Relaxed structures: Ti7CN6

A uniaxial stress strained Ti7CN6 along [0001]. Positive strain is tensile. Indices refer to the conventional cell of the ordered crystal (R-3m). On the cubic axes of the simpler crystal in which C and N aren't told apart, [0001] is of the type <111>. The atoms and the rest of the lattice relaxed, so that the only stress is the imposed one.

Ti7CN6 (R-3m), relaxed in PBE (VASP):
{"group": "R-3m", "cell": {"a": 3.013, "c": 51.683}, "sites": [["C", "3a", 0, 0, 0], ["N", "6c", 0, 0, 0.143], ["N", "6c", 0, 0, 0.2849], ["N", "6c", 0, 0, 0.4289], ["Ti", "3b", 0, 0, 0.5], ["Ti", "6c", 0, 0, 0.072], ["Ti", "6c", 0, 0, 0.2141], ["Ti", "6c", 0, 0, 0.3571]]}

Ti7CN6 (R-3m), -2.4% uniaxial strain along [0001], relaxed in PBE (VASP):
{"group": "R-3m", "cell": {"a": 3.032, "c": 50.442}, "sites": [["C", "3a", 0, 0, 0], ["N", "6c", 0, 0, 0.1431], ["N", "6c", 0, 0, 0.2848], ["N", "6c", 0, 0, 0.4289], ["Ti", "3b", 0, 0, 0.5], ["Ti", "6c", 0, 0, 0.0721], ["Ti", "6c", 0, 0, 0.2141], ["Ti", "6c", 0, 0, 0.3572]]}

Ti7CN6 (R-3m), -1.2% uniaxial strain along [0001], relaxed in PBE (VASP):
{"group": "R-3m", "cell": {"a": 3.022, "c": 51.063}, "sites": [["C", "3a", 0, 0, 0], ["N", "6c", 0, 0, 0.1431], ["N", "6c", 0, 0, 0.2848], ["N", "6c", 0, 0, 0.4289], ["Ti", "3b", 0, 0, 0.5], ["Ti", "6c", 0, 0, 0.072], ["Ti", "6c", 0, 0, 0.2141], ["Ti", "6c", 0, 0, 0.3571]]}

Ti7CN6 (R-3m), +1.2% uniaxial strain along [0001], relaxed in PBE (VASP):
{"group": "R-3m", "cell": {"a": 3.004, "c": 52.303}, "sites": [["C", "3a", 0, 0, 0], ["N", "6c", 0, 0, 0.143], ["N", "6c", 0, 0, 0.2849], ["N", "6c", 0, 0, 0.4289], ["Ti", "3b", 0, 0, 0.5], ["Ti", "6c", 0, 0, 0.072], ["Ti", "6c", 0, 0, 0.2142], ["Ti", "6c", 0, 0, 0.357]]}

Ti7CN6 (R-3m), +2.4% uniaxial strain along [0001], relaxed in PBE (VASP):
{"group": "R-3m", "cell": {"a": 2.996, "c": 52.923}, "sites": [["C", "3a", 0, 0, 0], ["N", "6c", 0, 0, 0.143], ["N", "6c", 0, 0, 0.2849], ["N", "6c", 0, 0, 0.4289], ["Ti", "3b", 0, 0, 0.5], ["Ti", "6c", 0, 0, 0.0719], ["Ti", "6c", 0, 0, 0.2142], ["Ti", "6c", 0, 0, 0.357]]}

Ti7CN6 (R-3m), +2.4% uniaxial strain along [0001], relaxed in r2SCAN (VASP):
{"group": "R-3m", "cell": {"a": 2.991, "c": 52.828}, "sites": [["C", "3a", 0, 0, 0], ["N", "6c", 0, 0, 0.143], ["N", "6c", 0, 0, 0.2849], ["N", "6c", 0, 0, 0.4289], ["Ti", "3b", 0, 0, 0.5], ["Ti", "6c", 0, 0, 0.0719], ["Ti", "6c", 0, 0, 0.2142], ["Ti", "6c", 0, 0, 0.357]]}

Ti7CN6 (R-3m), +2.4% uniaxial strain along [0001], other dimensions held, relaxed in PBE (VASP):
{"group": "R-3m", "cell": {"a": 3.013, "c": 52.923}, "sites": [["C", "3a", 0, 0, 0], ["N", "6c", 0, 0, 0.143], ["N", "6c", 0, 0, 0.2849], ["N", "6c", 0, 0, 0.4289], ["Ti", "3b", 0, 0, 0.5], ["Ti", "6c", 0, 0, 0.0719], ["Ti", "6c", 0, 0, 0.2142], ["Ti", "6c", 0, 0, 0.357]]}
